Relaxed structures: ZrAl3

One point defect at a time was put into ZrAl3: Al vacancy (site 1 of 3); Zr-on-Al antisite (site 1 of 3); Zr vacancy. The perfect cell has 40 atoms. Its lattice was held, and the atoms relaxed.

A neutral Al vacancy (site 1 of 3) in ZrAl3 (I4/mmm), 40-atom cell, relaxed in r2SCAN:
{"group": "C2/m", "cell": {"a": 12.648, "b": 17.235, "c": 8.944, "beta": 135.0}, "sites": [["Al", "2c", 0, 0, 0.5], ["Al", "4g", 0, 0.1261, 0], ["Al", "4h", 0, 0.2502, 0.5], ["Al", "4i", 0.0975, 0.5, 0.3042], ["Al", "4i", 0.1021, 0, 0.2994], ["Al", "4i", 0.201, 0.5, 0.1055], ["Al", "4i", 0.207, 0, 0.1077], ["Al", "8j", 0.099, 0.3748, 0.7976], ["Al", "8j", 0.1005, 0.2502, 0.301], ["Al", "8j", 0.1998, 0.125, 0.5992], ["Al", "8j", 0.2002, 0.2501, 0.1007], ["Zr", "4g", 0, 0.3823, 0], ["Zr", "8j", 0.1001, 0.1177, 0.8008], ["Zr", "8j", 0.2007, 0.3803, 0.6007]]}

A neutral Zr-on-Al antisite (site 1 of 3) in ZrAl3 (I4/mmm), 40-atom cell, relaxed in r2SCAN:
{"group": "C2/m", "cell": {"a": 12.648, "b": 17.235, "c": 8.944, "beta": 135.0}, "sites": [["Al", "2c", 0, 0, 0.5], ["Al", "4g", 0, 0.1248, 0], ["Al", "4h", 0, 0.2485, 0.5], ["Al", "4i", 0.1008, 0, 0.2999], ["Al", "4i", 0.1046, 0.5, 0.3009], ["Al", "4i", 0.1949, 0, 0.0983], ["Al", "4i", 0.1962, 0.5, 0.0885], ["Al", "8j", 0.0982, 0.2495, 0.2981], ["Al", "8j", 0.1, 0.3729, 0.7987], ["Al", "8j", 0.1993, 0.1257, 0.6024], ["Al", "8j", 0.201, 0.2502, 0.1004], ["Zr", "2d", 0, 0.5, 0.5], ["Zr", "4g", 0, 0.3801, 0], ["Zr", "8j", 0.0985, 0.1185, 0.7982], ["Zr", "8j", 0.2043, 0.3773, 0.6009]]}

A neutral Zr-on-Al antisite (site 1 of 3) in ZrAl3 (I4/mmm), 40-atom cell, relaxed in PBEsol:
{"group": "C2/m", "cell": {"a": 12.601, "b": 17.182, "c": 8.91, "beta": 135.0}, "sites": [["Al", "2c", 0, 0, 0.5], ["Al", "4g", 0, 0.1247, 0], ["Al", "4h", 0, 0.2486, 0.5], ["Al", "4i", 0.1011, 0, 0.3002], ["Al", "4i", 0.1033, 0.5, 0.3005], ["Al", "4i", 0.1962, 0, 0.099], ["Al", "4i", 0.1969, 0.5, 0.0909], ["Al", "8j", 0.0981, 0.2496, 0.2981], ["Al", "8j", 0.1, 0.374, 0.7987], ["Al", "8j", 0.1994, 0.1253, 0.6022], ["Al", "8j", 0.2012, 0.2502, 0.1005], ["Zr", "2d", 0, 0.5, 0.5], ["Zr", "4g", 0, 0.3801, 0], ["Zr", "8j", 0.0985, 0.1184, 0.7983], ["Zr", "8j", 0.204, 0.3774, 0.6009]]}

A neutral Zr vacancy in ZrAl3 (I4/mmm), 40-atom cell, relaxed in r2SCAN:
{"group": "I4", "cell": {"a": 8.944, "c": 17.235}, "sites": [["Al", "2a", 0, 0, 0.5733], ["Al", "2a", 0, 0, 0.8287], ["Al", "4b", 0, 0.5, 0.1993], ["Al", "4b", 0, 0.5, 0.4507], ["Al", "8c", 0.0951, 0.7145, 0.0753], ["Al", "8c", 0.0974, 0.1951, 0.1981], ["Al", "8c", 0.0991, 0.2018, 0.4503], ["Al", "8c", 0.0997, 0.7013, 0.3257], ["Al", "8c", 0.1005, 0.2017, 0.95], ["Al", "8c", 0.1023, 0.2008, 0.6999], ["Zr", "2a", 0, 0, 0.3189], ["Zr", "8c", 0.0981, 0.7004, 0.8185], ["Zr", "8c", 0.099, 0.6997, 0.5817]]}

A neutral Zr vacancy in ZrAl3 (I4/mmm), 40-atom cell, relaxed in PBEsol:
{"group": "I4", "cell": {"a": 8.91, "c": 17.182}, "sites": [["Al", "2a", 0, 0, 0.5739], ["Al", "2a", 0, 0, 0.8278], ["Al", "4b", 0, 0.5, 0.1993], ["Al", "4b", 0, 0.5, 0.4509], ["Al", "8c", 0.095, 0.7148, 0.0753], ["Al", "8c", 0.0974, 0.1954, 0.1982], ["Al", "8c", 0.0989, 0.2018, 0.4504], ["Al", "8c", 0.0998, 0.7013, 0.3254], ["Al", "8c", 0.1005, 0.2017, 0.9498], ["Al", "8c", 0.1023, 0.2006, 0.6999], ["Zr", "2a", 0, 0, 0.3189], ["Zr", "8c", 0.098, 0.7004, 0.8186], ["Zr", "8c", 0.099, 0.6996, 0.5817]]}
